Relaxed structures: InGa6Sb7

One point defect at a time was put into InGa6Sb7: Sb vacancy (site 2 of 7); Sb vacancy (site 5 of 7). The perfect cell has 28 atoms. Its lattice was held, and the atoms relaxed.

InGa6Sb7 (P1), relaxed in r2SCAN:
28
Lattice="0 -8.7626 0 9.5388 -2.1906 0.0014 -4.0149 4.3813 9.943" pbc="T T T"
Ga 0.06 -8.762 0.008
Ga 0.06 -4.381 0.008
Sb 8.146 -8.761 0.431
Sb 8.146 -4.38 0.431
Ga 3.5 -6.573 1.484
Ga 3.5 -2.191 1.484
Sb 2.017 -4.381 1.809
Sb 2.017 0 1.809
Ga 7.074 -8.763 2.86
Ga 7.074 -4.381 2.86
Sb 5.577 -6.571 3.162
Sb 5.577 -2.19 3.162
Ga 0.973 -4.381 4.252
Ga 0.973 0 4.252
Sb -0.503 -6.572 4.658
Sb -0.503 -2.19 4.658
Ga 4.533 -6.572 5.607
Ga 4.533 -2.191 5.607
Sb 3.049 -4.381 5.908
Sb 3.049 0.001 5.908
Ga -1.579 -2.191 7.097
Ga -1.579 2.19 7.097
Sb 6.476 -6.572 7.434
Sb 6.476 -2.19 7.434
In 2.015 -4.383 8.522
In 2.015 -0.001 8.522
Sb 0.341 -2.192 8.922
Sb 0.341 2.19 8.922

InGa6Sb7 (P1), relaxed in r2SCAN+D3(BJ):
28
Lattice="0 -8.7151 0 9.4878 -2.1788 0.0015 -3.9933 4.3575 9.8901" pbc="T T T"
Ga 0.062 -8.715 0.007
Ga 0.062 -4.357 0.007
Sb 8.105 -8.714 0.429
Sb 8.105 -4.357 0.429
Ga 3.482 -6.537 1.478
Ga 3.482 -2.179 1.478
Sb 2.007 -4.357 1.801
Sb 2.007 0 1.801
Ga 7.037 -8.715 2.845
Ga 7.037 -4.358 2.845
Sb 5.549 -6.536 3.144
Sb 5.549 -2.178 3.144
Ga 0.965 -4.358 4.23
Ga 0.965 0 4.23
Sb -0.501 -6.536 4.635
Sb -0.501 -2.178 4.635
Ga 4.508 -6.536 5.575
Ga 4.508 -2.179 5.575
Sb 3.033 -4.357 5.874
Sb 3.033 0 5.874
Ga -1.573 -2.179 7.06
Ga -1.573 2.178 7.06
Sb 6.439 -6.536 7.393
Sb 6.439 -2.179 7.393
In 2.006 -4.358 8.476
In 2.006 -0.001 8.476
Sb 0.337 -2.179 8.876
Sb 0.337 2.178 8.876

A neutral Sb vacancy (site 2 of 7) in InGa6Sb7 (P1), 28-atom cell, relaxed in r2SCAN:
27
Lattice="0 -8.7626 0 9.5388 -2.1906 0.0014 -4.0149 4.3813 9.943" pbc="T T T"
Sb 7.848 -4.304 0.291
Sb 8.21 -8.823 0.482
Ga 3.738 -2.369 1.223
Ga 3.435 -6.649 1.442
Sb 1.999 -4.392 1.747
Sb 2.136 -0.197 1.698
Ga 7.03 -8.791 2.888
Ga 7.086 -4.384 2.859
Sb 5.544 -6.584 3.159
Sb 5.537 -2.215 3.221
Ga 1.001 -4.418 4.234
Ga 1.119 -0.094 4.208
Sb -0.412 -6.671 4.569
Sb -0.467 -2.226 4.653
Ga 4.607 -6.724 5.657
Ga 4.46 -2.096 5.713
Sb 3.131 -4.45 5.875
Sb 2.905 0.057 6.183
Ga -1.576 -2.289 7.108
Ga -1.249 1.975 7.146
Sb -2.888 -4.575 7.458
Sb 6.514 -2.245 7.459
In 2.233 -4.004 8.481
In 1.176 0.868 8.731
Sb 0.35 -1.979 8.916
Ga 5.461 -2.106 9.932
Ga -3.942 4.25 9.935

A neutral Sb vacancy (site 2 of 7) in InGa6Sb7 (P1), 28-atom cell, relaxed in PBEsol:
27
Lattice="0 -8.7334 0 9.4991 -2.1833 0.0026 -3.9969 4.3667 9.9077" pbc="T T T"
Sb 7.788 -4.283 0.27
Sb 8.177 -8.8 0.493
Ga 3.722 -2.353 1.185
Ga 3.419 -6.617 1.414
Sb 1.984 -4.368 1.728
Sb 2.134 -0.195 1.688
Ga 7.053 -4.367 2.847
Ga 6.99 -8.767 2.891
Sb 5.515 -6.559 3.143
Sb 5.494 -2.214 3.208
Ga 1.001 -4.402 4.218
Ga 1.13 -0.093 4.199
Sb -0.404 -6.652 4.558
Sb -0.461 -2.213 4.635
Ga 4.596 -6.714 5.642
Ga 4.432 -2.093 5.707
Sb 3.123 -4.45 5.86
Sb 2.89 0.054 6.197
Ga -1.547 -2.281 7.095
Ga -1.232 1.97 7.137
Sb -2.861 -4.561 7.437
Sb 6.496 -2.241 7.435
In 2.191 -4.069 8.466
In 1.177 0.925 8.692
Sb 0.397 -1.947 8.874
Ga 5.415 -2.095 9.886
Ga -3.927 4.233 9.903

A neutral Sb vacancy (site 2 of 7) in InGa6Sb7 (P1), 28-atom cell, relaxed in r2SCAN+D3(BJ):
27
Lattice="0 -8.7151 0 9.4878 -2.1788 0.0015 -3.9933 4.3575 9.8901" pbc="T T T"
Sb 7.795 -4.275 0.285
Sb 8.164 -8.78 0.479
Ga 3.729 -2.352 1.198
Ga 3.413 -6.606 1.428
Sb 1.985 -4.358 1.73
Sb 2.132 -0.198 1.685
Ga 7.044 -4.359 2.847
Ga 6.99 -8.746 2.875
Sb 5.512 -6.548 3.139
Sb 5.498 -2.204 3.209
Ga 1 -4.394 4.209
Ga 1.116 -0.093 4.183
Sb -0.409 -6.634 4.545
Sb -0.463 -2.213 4.628
Ga 4.589 -6.692 5.631
Ga 4.429 -2.085 5.693
Sb 3.115 -4.434 5.85
Sb 2.884 0.06 6.161
Ga -1.564 -2.274 7.074
Ga -1.217 1.965 7.12
Sb -2.86 -4.556 7.419
Sb 6.484 -2.227 7.418
In 2.19 -4.032 8.445
In 1.168 0.89 8.683
Sb 0.362 -1.961 8.864
Ga 5.42 -2.091 9.872
Ga -3.918 4.226 9.882
